Relaxed structures from a DFT study of vanadium (V, which isn't a vacancy) on Y's site in Y2O3 (Ia-3)

They can include metastable forms and reference structures, such as a clean host or a free molecule. Learned potentials proposed many of the starting structures, and made any amorphous part.

A periodic cell (O48VY31, charge +1, net moment 1 μB), relaxed in DD-RSH-CAM:
80
Lattice="0 0 -10.6087 0 10.6087 0 10.6087 0 0" pbc="T T T"
Y 0.034 0.045 -10.589
Y 2.601 2.999 -10.592
Y 7.967 7.614 -10.603
Y 2.691 8.333 -10.578
Y 5.309 10.572 -10.58
O 6.777 3.919 -9.554
O 9.198 9.24 -9.557
O 1.489 6.726 -9.544
O 3.542 1.173 -9.254
O 9.553 1.496 -9.225
O 1.032 3.848 -9.234
O 6.338 6.799 -9.227
O 4.276 9.16 -9.23
O 6.66 1.051 -9.122
O 3.909 4.189 -9.115
O 9.231 6.378 -9.11
O 1.59 9.691 -8.965
Y 5.289 2.623 -8.253
Y 0.031 7.972 -8.291
V 2.939 0.003 -7.957
Y 8.321 0 -7.959
Y 2.305 5.305 -7.959
Y 7.604 5.304 -7.96
Y 5.288 7.986 -7.665
Y 0.029 2.638 -7.628
O 1.589 0.92 -6.952
O 9.231 4.231 -6.807
O 3.909 6.419 -6.803
O 6.66 9.558 -6.797
O 4.271 1.446 -6.691
O 6.336 3.81 -6.69
O 1.031 6.762 -6.684
O 9.552 9.113 -6.693
O 3.541 9.435 -6.663
O 9.198 1.369 -6.36
O 1.489 3.883 -6.374
O 6.779 6.69 -6.364
Y 5.31 0.037 -5.339
Y 2.69 2.276 -5.338
Y 7.967 2.994 -5.316
Y 5.303 5.326 -5.309
Y 10.602 5.283 -5.304
Y 2.601 7.609 -5.327
Y 7.943 8.299 -5.305
Y 0.034 10.563 -5.329
O 6.777 1.372 -4.287
O 3.821 3.918 -4.269
O 9.13 6.688 -4.256
O 1.502 9.214 -4.24
O 1.056 1.468 -3.978
O 9.553 3.813 -3.926
O 4.236 6.819 -3.944
O 6.338 9.133 -3.926
O 3.931 1.033 -3.839
O 6.686 4.256 -3.834
O 1.386 6.355 -3.841
O 9.245 9.569 -3.838
Y 5.299 2.655 -3.005
Y 10.608 7.957 -2.985
Y 2.315 0.001 -2.655
Y 7.608 -0.001 -2.654
Y 3 5.303 -2.655
Y 8.298 5.305 -2.655
Y 0 2.653 -2.324
Y 5.3 7.953 -2.304
O 9.246 1.041 -1.471
O 1.386 4.255 -1.467
O 6.685 6.353 -1.475
O 3.93 9.575 -1.471
O 6.339 1.477 -1.384
O 4.237 3.791 -1.365
O 9.554 6.795 -1.383
O 1.057 9.141 -1.332
O 1.501 1.395 -1.068
O 9.13 3.921 -1.054
O 3.82 6.691 -1.042
O 6.777 9.237 -1.022
Y 7.944 2.309 -0.003
Y 5.303 5.285 0
Y 10.6 5.326 -0.004

A periodic cell (O48VY31, net moment 2 μB), relaxed in DD-RSH-CAM:
80
Lattice="0 0 -10.6087 0 10.6087 0 10.6087 0 0" pbc="T T T"
Y 0.04 0.026 -10.582
Y 5.275 0.003 -10.576
Y 2.639 2.982 -10.586
Y 5.299 5.298 -10.607
Y 7.962 7.616 -10.604
Y 2.675 8.345 -10.568
O 6.777 3.92 -9.563
O 1.487 6.712 -9.554
O 9.172 9.237 -9.559
O 3.7 1.293 -9.424
O 9.559 1.488 -9.224
O 1.042 3.833 -9.231
O 6.336 6.803 -9.23
O 4.243 9.195 -9.189
O 6.676 1.051 -9.124
O 3.913 4.234 -9.122
O 9.225 6.367 -9.119
O 1.499 9.638 -9.036
Y 5.273 2.621 -8.285
Y 0.032 7.977 -8.299
V 2.983 -0.001 -7.959
Y 8.312 0 -7.959
Y 2.299 5.306 -7.959
Y 7.599 5.304 -7.959
Y 0.031 2.632 -7.619
Y 5.271 7.987 -7.634
O 1.498 0.973 -6.881
O 9.226 4.242 -6.798
O 3.913 6.374 -6.795
O 6.676 9.557 -6.795
O 4.243 1.415 -6.729
O 6.335 3.807 -6.687
O 1.04 6.776 -6.686
O 9.557 9.12 -6.695
O 3.7 9.317 -6.493
O 9.172 1.372 -6.358
O 1.488 3.897 -6.365
O 6.778 6.689 -6.357
Y 2.674 2.264 -5.349
Y 7.962 2.994 -5.315
Y 0 5.294 -5.307
Y 5.301 5.312 -5.309
Y 2.638 7.627 -5.332
Y 7.951 8.306 -5.307
Y 0.041 10.582 -5.337
Y 5.276 10.607 -5.343
O 6.775 1.376 -4.28
O 3.821 3.914 -4.27
O 9.129 6.688 -4.258
O 1.491 9.217 -4.239
O 1.051 1.474 -3.959
O 9.557 3.818 -3.926
O 4.247 6.806 -3.934
O 6.34 9.123 -3.926
O 3.919 1.033 -3.84
O 6.688 4.255 -3.828
O 1.384 6.353 -3.833
O 9.234 9.565 -3.835
Y 5.297 2.647 -3.016
Y 0.001 7.959 -2.994
Y 2.303 0.001 -2.654
Y 7.599 -0.001 -2.654
Y 2.999 5.304 -2.655
Y 8.304 5.305 -2.655
Y 0.002 2.65 -2.315
Y 5.299 7.961 -2.293
O 9.234 1.044 -1.474
O 1.384 4.257 -1.476
O 6.687 6.353 -1.479
O 3.919 9.575 -1.469
O 6.341 1.487 -1.384
O 4.248 3.804 -1.375
O 9.558 6.79 -1.383
O 1.052 9.133 -1.35
O 1.491 1.393 -1.069
O 9.129 3.921 -1.052
O 3.821 6.696 -1.04
O 6.774 9.234 -1.029
Y 7.951 2.304 0
Y -0.001 5.314 -0.001

A periodic cell (O48VY31, charge -1, net moment 3 μB), relaxed in DD-RSH-CAM:
80
Lattice="0 0 -10.6087 0 10.6087 0 10.6087 0 0" pbc="T T T"
Y 0.035 0.009 -10.577
Y 5.272 0.014 -10.574
Y 2.657 3 -10.602
Y 7.952 7.61 -10.603
Y 2.661 8.346 -10.564
O 3.843 1.434 -9.642
O 6.788 3.922 -9.569
O 1.486 6.69 -9.559
O 9.134 9.229 -9.563
O 9.56 1.487 -9.223
O 1.037 3.827 -9.229
O 6.343 6.792 -9.227
O 4.275 9.147 -9.211
O 6.698 1.048 -9.122
O 3.912 4.274 -9.126
O 9.224 6.354 -9.129
O 1.4 9.557 -9.119
Y 5.266 2.618 -8.318
Y 0.026 7.979 -8.308
Y 2.295 5.303 -7.958
Y 7.594 5.308 -7.959
Y 8.311 10.605 -7.958
V 3.018 10.581 -7.938
Y 0.03 2.626 -7.606
Y 5.27 7.991 -7.607
O 1.397 1.044 -6.787
O 9.222 4.252 -6.793
O 3.91 6.347 -6.792
O 6.691 9.562 -6.791
O 4.281 1.464 -6.703
O 6.348 3.819 -6.693
O 1.037 6.78 -6.687
O 9.56 9.122 -6.69
O 9.13 1.379 -6.356
O 1.485 3.919 -6.356
O 6.782 6.688 -6.347
O 3.807 9.2 -6.315
Y 2.661 2.261 -5.355
Y 7.953 3.001 -5.313
Y 5.297 5.301 -5.315
Y 10.605 5.3 -5.309
Y 2.65 7.614 -5.315
Y 7.95 8.312 -5.306
Y 0.032 10.603 -5.334
Y 5.267 10.598 -5.341
O 6.782 1.385 -4.269
O 3.818 3.916 -4.268
O 9.121 6.686 -4.256
O 1.477 9.219 -4.244
O 1.046 1.477 -3.928
O 9.558 3.818 -3.924
O 4.255 6.786 -3.921
O 6.349 9.117 -3.919
O 3.913 1.042 -3.827
O 6.687 4.262 -3.826
O 1.374 6.345 -3.82
O 9.223 9.557 -3.824
Y 5.301 2.647 -3.017
Y 0.001 7.962 -3.001
Y 7.596 0.004 -2.657
Y 3.005 5.309 -2.654
Y 8.305 5.3 -2.653
Y 2.295 10.607 -2.653
Y 10.604 2.643 -2.305
Y 5.294 7.964 -2.292
O 9.225 1.044 -1.481
O 1.375 4.262 -1.496
O 6.689 6.352 -1.486
O 3.914 9.57 -1.476
O 6.352 1.49 -1.393
O 4.255 3.828 -1.396
O 9.555 6.791 -1.385
O 1.042 9.134 -1.374
O 1.479 1.393 -1.063
O 6.789 9.222 -1.051
O 9.126 3.923 -1.048
O 3.822 6.694 -1.038
Y 7.95 2.295 -0.007
Y 0.002 5.311 -0.003
Y 5.302 5.302 0

A periodic cell (O48VY31, charge -3, net moment 1 μB), relaxed in DD-RSH-CAM:
80
Lattice="0 0 -10.6087 0 10.6087 0 10.6087 0 0" pbc="T T T"
Y 0.003 0.029 -10.593
Y 5.268 0.006 -10.558
Y 0.012 5.327 -10.59
Y 7.973 7.621 -10.59
Y 2.659 8.335 -10.572
O 3.959 1.537 -9.793
O 9.145 9.242 -9.556
O 6.798 3.919 -9.503
O 1.505 6.715 -9.538
O 9.562 1.501 -9.238
O 1.052 3.836 -9.22
O 6.365 6.795 -9.238
O 4.198 9.133 -9.162
O 1.393 9.627 -9.17
O 6.7 1.049 -9.133
O 3.923 4.287 -9.142
O 9.235 6.354 -9.112
Y 5.254 2.608 -8.327
Y 0.098 8.039 -8.224
Y 8.301 0.017 -7.972
Y 2.295 5.293 -7.96
Y 7.6 5.31 -7.959
V 2.799 10.29 -7.766
Y 0.024 2.616 -7.61
Y 5.275 7.995 -7.603
O 1.411 1.059 -6.809
O 9.222 4.236 -6.785
O 3.882 6.378 -6.814
O 6.687 9.58 -6.798
O 4.296 1.504 -6.663
O 6.344 3.832 -6.704
O 0.968 6.648 -6.694
O 9.469 9.102 -6.695
O 9.146 1.363 -6.374
O 6.764 6.704 -6.365
O 1.493 3.89 -6.341
O 3.905 9.208 -6.254
Y 2.554 7.683 -5.408
Y 0.112 10.504 -5.402
Y 5.294 0.034 -5.327
Y 2.688 2.265 -5.332
Y 7.949 2.997 -5.331
Y 5.274 5.32 -5.333
Y 10.587 5.271 -5.284
Y 7.941 8.299 -5.294
O 3.828 3.932 -4.273
O 9.103 6.661 -4.252
O 6.815 1.406 -4.247
O 1.496 9.208 -4.149
O 1.069 1.458 -3.937
O 9.531 3.784 -3.903
O 6.69 4.319 -3.944
O 4.255 6.805 -3.936
O 6.358 9.141 -3.916
O 3.938 1.048 -3.798
O 1.356 6.358 -3.841
O 9.236 9.523 -3.827
Y 10.588 7.94 -2.983
Y 5.393 2.725 -2.949
Y 2.999 5.336 -2.687
Y 7.604 10.597 -2.652
Y 2.311 0.013 -2.641
Y 8.238 5.209 -2.579
Y 0.011 2.646 -2.311
Y 5.294 7.971 -2.306
O 9.215 1.06 -1.503
O 1.378 4.294 -1.518
O 6.696 6.427 -1.5
O 3.91 9.552 -1.458
O 6.314 1.371 -1.403
O 4.194 3.856 -1.429
O 9.552 6.772 -1.368
O 1.027 9.126 -1.36
O 1.465 1.405 -1.061
O 3.826 6.697 -1.062
O 9.239 3.913 -0.99
O 6.803 9.213 -1.039
Y 7.879 2.36 -0.092
Y 5.375 5.242 -0.076
Y 2.667 3.029 -0.022

A periodic cell (O48VY31, charge -4, net moment 4 μB), relaxed in DD-RSH-CAM:
80
Lattice="0 0 -10.6087 0 10.6087 0 10.6087 0 0" pbc="T T T"
Y 7.924 2.312 -10.596
Y 0.008 5.333 -10.571
Y 7.983 7.618 -10.578
Y 2.643 8.356 -10.57
Y 5.261 0.031 -10.523
O 3.982 1.59 -9.806
O 6.773 3.949 -9.577
O 1.493 6.704 -9.576
O 9.128 9.245 -9.568
O 3.889 4.382 -9.261
O 1.353 9.66 -9.278
O 9.541 1.501 -9.247
O 1.043 3.814 -9.221
O 6.356 6.824 -9.231
O 4.202 9.127 -9.163
O 6.703 1.045 -9.106
O 9.211 6.316 -9.141
Y 5.169 2.698 -8.274
Y 0.176 8.058 -8.201
Y 7.606 5.317 -7.957
Y 8.3 10.6 -7.958
Y 2.333 5.196 -7.876
V 2.634 10.038 -7.665
Y 0.02 2.607 -7.599
Y 5.266 8.009 -7.575
O 1.427 1.079 -6.832
O 9.205 4.233 -6.792
O 3.876 6.426 -6.816
O 6.713 9.564 -6.785
O 6.426 3.833 -6.712
O 0.946 6.583 -6.714
O 9.458 9.077 -6.698
O 4.47 1.5 -6.603
O 9.146 1.354 -6.381
O 6.758 6.682 -6.358
O 1.362 3.859 -6.279
O 3.995 9.181 -6.147
Y 2.762 2.312 -5.462
Y 2.517 7.709 -5.468
Y 5.197 5.246 -5.394
Y 0.169 10.48 -5.441
Y 5.336 0.016 -5.315
Y 7.95 2.98 -5.329
Y 10.58 5.26 -5.296
Y 7.942 8.291 -5.296
O 6.843 1.39 -4.215
O 3.796 3.913 -4.204
O 9.089 6.663 -4.235
O 1.512 9.209 -4.13
O 1.076 1.466 -3.944
O 9.514 3.791 -3.91
O 4.294 6.76 -3.915
O 6.398 9.122 -3.885
O 3.951 1.054 -3.798
O 6.671 4.246 -3.839
O 1.351 6.358 -3.844
O 9.244 9.521 -3.822
Y 5.304 2.657 -2.998
Y 0.003 7.959 -2.991
Y 2.309 0.034 -2.661
Y 8.284 5.293 -2.653
Y 3.011 5.356 -2.697
Y 7.625 10.603 -2.645
Y 0.012 2.642 -2.342
Y 5.293 7.973 -2.317
O 9.217 1.079 -1.511
O 1.366 4.291 -1.522
O 6.701 6.377 -1.5
O 3.924 9.582 -1.463
O 6.366 1.487 -1.381
O 4.28 3.886 -1.431
O 9.56 6.786 -1.377
O 1.022 9.138 -1.39
O 1.467 1.422 -1.078
O 3.822 6.732 -1.063
O 9.116 3.926 -1.046
O 6.803 9.229 -1.033
Y 10.606 0.021 -0.016
Y 2.669 3.053 -0.04
Y 5.3 5.345 -0.017

A periodic cell (O48VY31, charge -2, net moment 4 μB), relaxed in DD-RSH-CAM:
80
Lattice="0 0 -10.6087 0 10.6087 0 10.6087 0 0" pbc="T T T"
Y 5.294 5.327 -10.603
Y 10.603 5.309 -10.603
Y 7.962 7.613 -10.598
Y 2.633 8.338 -10.592
Y 5.255 0.015 -10.547
O 3.982 1.553 -9.778
O 6.791 3.94 -9.578
O 1.48 6.689 -9.571
O 9.105 9.233 -9.564
O 1.307 9.589 -9.258
O 9.559 1.493 -9.24
O 1.042 3.82 -9.235
O 6.352 6.811 -9.221
O 4.17 9.107 -9.157
O 6.709 1.042 -9.116
O 3.91 4.306 -9.133
O 9.228 6.352 -9.13
Y 5.27 2.627 -8.321
Y 0.062 8.003 -8.27
Y 8.313 0 -7.961
Y 2.283 5.3 -7.964
Y 7.608 5.311 -7.956
V 2.675 10.074 -7.754
Y 0.04 2.604 -7.609
Y 5.278 7.997 -7.579
O 1.41 1.023 -6.791
O 9.237 4.235 -6.799
O 3.899 6.348 -6.795
O 6.71 9.575 -6.797
O 6.388 3.873 -6.699
O 0.977 6.667 -6.696
O 9.516 9.103 -6.69
O 4.419 1.663 -6.562
O 9.145 1.37 -6.361
O 1.497 3.884 -6.362
O 6.779 6.704 -6.348
O 3.956 9.201 -6.192
Y 2.69 2.263 -5.356
Y 2.601 7.65 -5.381
Y 0.081 10.55 -5.373
Y 5.317 0.05 -5.343
Y 7.956 2.998 -5.328
Y 0.003 5.264 -5.307
Y 5.291 5.311 -5.315
Y 7.946 8.315 -5.295
O 3.817 3.93 -4.26
O 9.117 6.671 -4.262
O 6.824 1.404 -4.231
O 1.487 9.21 -4.205
O 1.048 1.463 -3.931
O 9.541 3.804 -3.921
O 4.26 6.796 -3.925
O 6.371 9.14 -3.906
O 3.93 1.049 -3.793
O 6.685 4.266 -3.828
O 1.371 6.351 -3.84
O 9.236 9.546 -3.825
Y 5.303 2.656 -3.002
Y 10.606 7.955 -3.007
Y 2.3 0.008 -2.654
Y 3.008 5.328 -2.679
Y 8.299 5.307 -2.656
Y 7.603 -0.001 -2.649
Y 0.004 2.648 -2.32
Y 5.298 7.976 -2.305
O 9.213 1.071 -1.505
O 1.371 4.282 -1.513
O 6.687 6.358 -1.489
O 3.912 9.565 -1.463
O 6.359 1.485 -1.386
O 4.268 3.87 -1.411
O 9.558 6.786 -1.386
O 1.03 9.132 -1.409
O 1.47 1.403 -1.069
O 9.119 3.926 -1.054
O 3.818 6.708 -1.053
O 6.787 9.221 -1.039
Y 10.598 0.008 -0.02
Y 7.941 2.304 -0.002
Y 2.673 3.018 -0.02

A periodic cell (O48VY31, charge -3, net moment 3 μB), relaxed in DD-RSH-CAM:
80
Lattice="0 0 -10.6087 0 10.6087 0 10.6087 0 0" pbc="T T T"
Y 0.015 5.319 -10.6
Y 7.959 7.617 -10.598
Y 2.634 8.33 -10.595
Y 5.253 10.603 -10.538
O 3.958 1.524 -9.749
O 1.5 6.697 -9.554
O 9.106 9.242 -9.567
O 6.81 3.931 -9.5
O 1.306 9.599 -9.257
O 9.562 1.506 -9.246
O 1.055 3.83 -9.222
O 6.363 6.801 -9.235
O 6.702 1.048 -9.127
O 3.924 4.294 -9.142
O 9.243 6.364 -9.12
O 4.152 9.095 -9.15
Y 5.269 2.626 -8.32
Y 0.063 8.01 -8.274
Y 8.313 0.021 -7.98
Y 2.296 5.296 -7.963
Y 7.61 5.325 -7.954
V 2.668 10.068 -7.741
Y 0.044 2.608 -7.616
Y 5.28 8.002 -7.588
O 1.417 1.028 -6.79
O 9.243 4.239 -6.797
O 3.891 6.37 -6.813
O 6.712 9.59 -6.801
O 6.38 3.871 -6.715
O 0.977 6.678 -6.694
O 9.522 9.11 -6.696
O 4.414 1.656 -6.563
O 9.151 1.374 -6.369
O 6.768 6.718 -6.359
O 1.501 3.889 -6.346
O 3.961 9.203 -6.178
Y 2.602 7.651 -5.377
Y 0.082 10.555 -5.371
Y 5.316 0.063 -5.324
Y 2.708 2.268 -5.334
Y 7.951 3.012 -5.337
Y 5.28 5.311 -5.338
Y 10.594 5.277 -5.294
Y 7.95 8.31 -5.3
O 3.827 3.939 -4.255
O 9.101 6.664 -4.263
O 6.839 1.421 -4.225
O 1.485 9.207 -4.208
O 1.058 1.461 -3.93
O 9.537 3.791 -3.908
O 6.692 4.321 -3.943
O 4.252 6.803 -3.937
O 6.371 9.14 -3.913
O 3.937 1.048 -3.781
O 1.364 6.352 -3.838
O 9.234 9.54 -3.83
Y 10.585 7.936 -3.008
Y 5.393 2.725 -2.941
Y 2.306 0.007 -2.654
Y 3.003 5.329 -2.676
Y 8.239 5.211 -2.582
Y 7.591 10.599 -2.648
Y 0.01 2.65 -2.309
Y 5.288 7.978 -2.308
O 9.195 1.076 -1.521
O 1.38 4.288 -1.514
O 6.692 6.43 -1.51
O 3.9 9.554 -1.456
O 6.292 1.359 -1.389
O 4.19 3.846 -1.415
O 9.551 6.773 -1.378
O 1.016 9.124 -1.409
O 1.466 1.398 -1.069
O 3.827 6.695 -1.065
O 9.237 3.912 -0.994
O 6.787 9.211 -1.034
Y 7.865 2.362 -0.095
Y 5.373 5.244 -0.073
Y 10.583 0.027 -0.018
Y 2.669 3.01 -0.007

A periodic cell (O48VY31, charge -3, net moment 3 μB), relaxed in HSE06:
80
Lattice="0 0 -10.6087 0 10.6087 0 10.6087 0 0" pbc="T T T"
Y 0.004 0.038 -10.596
Y 0.012 5.333 -10.589
Y 7.976 7.627 -10.586
Y 2.661 8.339 -10.571
Y 5.265 0.001 -10.547
O 3.933 1.516 -9.775
O 9.146 9.25 -9.56
O 6.802 3.922 -9.504
O 1.514 6.717 -9.542
O 9.559 1.517 -9.247
O 1.047 3.833 -9.226
O 6.359 6.805 -9.24
O 1.404 9.661 -9.159
O 6.696 1.046 -9.123
O 3.925 4.287 -9.135
O 9.241 6.357 -9.1
O 4.188 9.137 -9.146
Y 5.247 2.601 -8.325
Y 0.112 8.05 -8.224
Y 8.304 0.019 -7.972
Y 2.295 5.292 -7.959
Y 7.605 5.312 -7.957
V 2.764 10.244 -7.723
Y 0.028 2.617 -7.619
Y 5.278 7.995 -7.604
O 1.421 1.048 -6.839
O 9.225 4.235 -6.795
O 3.885 6.375 -6.826
O 6.691 9.583 -6.806
O 4.282 1.482 -6.675
O 6.333 3.816 -6.704
O 0.961 6.656 -6.693
O 9.48 9.095 -6.693
O 9.15 1.361 -6.37
O 6.771 6.698 -6.362
O 1.499 3.891 -6.338
O 3.907 9.215 -6.247
Y 2.552 7.685 -5.417
Y 0.123 10.501 -5.41
Y 5.303 0.035 -5.326
Y 2.689 2.265 -5.335
Y 7.948 2.992 -5.336
Y 5.269 5.32 -5.337
Y 10.585 5.269 -5.283
Y 7.946 8.294 -5.294
O 3.818 3.933 -4.277
O 9.093 6.655 -4.25
O 6.823 1.404 -4.249
O 1.505 9.208 -4.151
O 1.07 1.463 -3.947
O 9.531 3.775 -3.909
O 6.686 4.321 -3.938
O 4.255 6.816 -3.944
O 6.359 9.136 -3.921
O 3.946 1.047 -3.791
O 1.352 6.355 -3.837
O 9.243 9.53 -3.826
Y 10.589 7.941 -2.981
Y 5.391 2.725 -2.946
Y 2.995 5.34 -2.689
Y 7.61 10.597 -2.654
Y 2.318 0.012 -2.64
Y 8.236 5.21 -2.578
Y 0.012 2.647 -2.319
Y 5.294 7.973 -2.312
O 9.218 1.06 -1.512
O 1.373 4.299 -1.527
O 6.695 6.427 -1.505
O 3.916 9.555 -1.461
O 6.306 1.374 -1.398
O 4.194 3.85 -1.425
O 9.553 6.781 -1.364
O 1.023 9.119 -1.353
O 1.473 1.405 -1.066
O 3.82 6.697 -1.057
O 9.233 3.916 -0.988
O 6.809 9.22 -1.033
Y 7.876 2.362 -0.092
Y 5.374 5.244 -0.075
Y 2.662 3.024 -0.019

A periodic cell (O48VY31, charge -2, net moment 2 μB), relaxed in HSE06:
80
Lattice="0 0 -10.6087 0 10.6087 0 10.6087 0 0" pbc="T T T"
Y 0.024 0.027 -10.597
Y 5.275 0.013 -10.553
Y 5.295 5.324 -10.604
Y 10.604 5.331 -10.595
Y 7.977 7.623 -10.579
Y 2.664 8.359 -10.564
O 3.942 1.525 -9.791
O 6.784 3.93 -9.575
O 1.503 6.714 -9.558
O 9.152 9.245 -9.562
O 9.556 1.507 -9.239
O 1.03 3.827 -9.241
O 6.344 6.814 -9.225
O 1.415 9.662 -9.156
O 6.704 1.045 -9.108
O 3.91 4.295 -9.126
O 9.226 6.343 -9.113
O 4.212 9.156 -9.149
Y 5.239 2.599 -8.331
Y 0.115 8.052 -8.231
Y 2.279 5.292 -7.958
Y 7.601 5.306 -7.957
Y 8.307 10.604 -7.954
V 2.79 10.265 -7.719
Y 0.025 2.618 -7.614
Y 5.276 7.994 -7.59
O 1.41 1.05 -6.845
O 9.216 4.232 -6.799
O 3.89 6.354 -6.814
O 6.695 9.572 -6.798
O 4.258 1.444 -6.707
O 6.335 3.806 -6.695
O 0.965 6.66 -6.7
O 9.486 9.09 -6.692
O 9.142 1.359 -6.366
O 1.49 3.89 -6.347
O 6.778 6.681 -6.344
O 3.914 9.197 -6.238
Y 2.668 2.256 -5.362
Y 2.555 7.677 -5.415
Y 0.123 10.499 -5.411
Y 5.305 0.016 -5.34
Y 7.951 2.979 -5.326
Y 5.271 5.313 -5.32
Y 10.599 5.267 -5.3
Y 7.949 8.3 -5.297
O 6.806 1.39 -4.256
O 3.803 3.919 -4.28
O 9.104 6.664 -4.248
O 1.512 9.21 -4.156
O 1.066 1.468 -3.949
O 9.535 3.79 -3.924
O 4.271 6.8 -3.927
O 6.364 9.13 -3.913
O 3.937 1.048 -3.808
O 6.675 4.267 -3.825
O 1.358 6.351 -3.838
O 9.245 9.537 -3.821
Y 5.303 2.656 -3.003
Y 0.004 7.959 -2.983
Y 7.623 0.001 -2.658
Y 3.001 5.344 -2.687
Y 2.312 0.008 -2.642
Y 8.292 5.299 -2.648
Y 0.003 2.644 -2.332
Y 5.299 7.973 -2.308
O 9.234 1.056 -1.497
O 1.365 4.29 -1.527
O 6.687 6.357 -1.485
O 3.932 9.572 -1.468
O 6.366 1.494 -1.392
O 4.266 3.869 -1.417
O 9.555 6.798 -1.374
O 1.036 9.129 -1.354
O 1.479 1.412 -1.071
O 9.12 3.929 -1.044
O 3.811 6.712 -1.039
O 6.814 9.229 -1.043
Y 7.947 2.308 -0.005
Y 2.661 3.029 -0.026

A periodic cell (O48VY31, charge -2, net moment 2 μB), relaxed in DD-RSH-CAM:
80
Lattice="0 0 -10.6087 0 10.6087 0 10.6087 0 0" pbc="T T T"
Y 0.024 0.02 -10.592
Y 5.275 0.017 -10.562
Y 5.296 5.321 -10.606
Y 10.604 5.326 -10.593
Y 7.975 7.617 -10.582
Y 2.662 8.355 -10.563
O 3.953 1.535 -9.798
O 6.778 3.924 -9.574
O 1.494 6.712 -9.554
O 9.15 9.238 -9.557
O 9.554 1.497 -9.236
O 1.035 3.832 -9.235
O 6.349 6.802 -9.224
O 4.222 9.158 -9.161
O 1.408 9.632 -9.167
O 6.705 1.047 -9.12
O 3.909 4.293 -9.133
O 9.221 6.34 -9.122
Y 5.245 2.601 -8.334
Y 0.106 8.046 -8.228
Y 2.281 5.293 -7.958
Y 7.595 5.301 -7.959
Y 8.302 10.604 -7.955
V 2.844 10.339 -7.765
Y 0.018 2.62 -7.608
Y 5.274 7.992 -7.59
O 1.394 1.07 -6.815
O 9.212 4.235 -6.789
O 3.889 6.355 -6.802
O 6.692 9.567 -6.792
O 4.252 1.441 -6.713
O 6.34 3.815 -6.693
O 0.973 6.654 -6.7
O 9.474 9.099 -6.692
O 9.137 1.363 -6.37
O 1.484 3.892 -6.349
O 6.773 6.685 -6.349
O 3.918 9.183 -6.242
Y 2.665 2.257 -5.36
Y 2.558 7.677 -5.406
Y 0.113 10.503 -5.405
Y 5.296 0.01 -5.342
Y 7.953 2.983 -5.322
Y 5.276 5.316 -5.316
Y 10.602 5.27 -5.301
Y 7.945 8.303 -5.295
O 6.798 1.391 -4.257
O 3.814 3.918 -4.278
O 9.112 6.668 -4.245
O 1.503 9.213 -4.152
O 1.067 1.464 -3.94
O 9.537 3.797 -3.918
O 4.271 6.788 -3.918
O 6.363 9.134 -3.91
O 3.933 1.053 -3.814
O 6.683 4.264 -3.83
O 1.363 6.356 -3.839
O 9.238 9.531 -3.823
Y 5.305 2.656 -3.01
Y 0.004 7.961 -2.983
Y 3.006 5.338 -2.685
Y 7.616 10.607 -2.657
Y 2.308 0.012 -2.642
Y 8.298 5.299 -2.649
Y 0.003 2.642 -2.325
Y 5.3 7.97 -2.303
O 9.23 1.055 -1.491
O 1.369 4.284 -1.518
O 6.692 6.356 -1.48
O 3.926 9.567 -1.466
O 6.371 1.491 -1.399
O 4.267 3.872 -1.423
O 9.556 6.79 -1.376
O 1.041 9.136 -1.361
O 1.471 1.412 -1.066
O 9.125 3.924 -1.046
O 3.818 6.71 -1.041
O 6.807 9.223 -1.047
Y 7.949 2.303 -0.005
Y 2.664 3.031 -0.029

A periodic cell (O48VY31, charge -2, atomic moments summing to 2 μB), relaxed in r2SCAN:
80
Lattice="0 0 -10.6087 0 10.6087 0 10.6087 0 0" pbc="T T T"
Y 0.028 0.033 -10.596
Y 5.29 5.326 -10.602
Y 10.603 5.333 -10.597
Y 7.976 7.629 -10.578
Y 2.666 8.36 -10.562
Y 5.277 0.011 -10.549
O 3.924 1.508 -9.775
O 6.782 3.932 -9.576
O 1.504 6.715 -9.565
O 9.154 9.248 -9.567
O 9.559 1.513 -9.241
O 1.026 3.826 -9.244
O 6.341 6.819 -9.225
O 6.705 1.044 -9.104
O 3.909 4.294 -9.121
O 9.232 6.347 -9.105
O 4.212 9.163 -9.14
O 1.423 9.681 -9.146
Y 5.235 2.595 -8.326
Y 0.12 8.055 -8.233
Y 2.28 5.293 -7.959
Y 7.605 5.307 -7.957
Y 8.309 10.603 -7.955
V 2.789 10.253 -7.708
Y 0.029 2.617 -7.619
Y 5.278 7.994 -7.591
O 1.418 1.043 -6.863
O 9.217 4.232 -6.805
O 3.892 6.351 -6.818
O 6.697 9.574 -6.803
O 4.254 1.428 -6.714
O 6.33 3.798 -6.694
O 0.96 6.663 -6.701
O 9.494 9.086 -6.692
O 9.145 1.356 -6.36
O 1.493 3.891 -6.344
O 6.781 6.678 -6.342
O 3.911 9.201 -6.235
Y 2.67 2.255 -5.366
Y 2.553 7.678 -5.419
Y 0.13 10.497 -5.415
Y 5.31 0.015 -5.338
Y 7.951 2.973 -5.326
Y 5.269 5.312 -5.322
Y 10.597 5.266 -5.301
Y 7.952 8.296 -5.299
O 6.808 1.388 -4.256
O 3.795 3.919 -4.282
O 9.103 6.663 -4.25
O 1.517 9.209 -4.157
O 1.065 1.469 -3.957
O 9.534 3.787 -3.926
O 4.266 6.807 -3.935
O 6.365 9.127 -3.917
O 3.94 1.046 -3.805
O 6.671 4.27 -3.825
O 1.355 6.349 -3.838
O 9.249 9.543 -3.82
Y 5.301 2.657 -2.997
Y 0.006 7.96 -2.98
Y 7.628 0.002 -2.658
Y 2.994 5.346 -2.687
Y 2.318 0.007 -2.642
Y 8.287 5.299 -2.648
Y 0.002 2.644 -2.339
Y 5.297 7.974 -2.316
O 9.236 1.054 -1.498
O 1.36 4.291 -1.531
O 6.683 6.357 -1.488
O 3.935 9.575 -1.469
O 6.36 1.496 -1.388
O 4.264 3.866 -1.413
O 9.553 6.804 -1.373
O 1.035 9.126 -1.35
O 1.482 1.412 -1.073
O 9.117 3.931 -1.041
O 3.806 6.714 -1.038
O 6.815 9.231 -1.041
Y 7.946 2.313 -0.004
Y 2.657 3.022 -0.022
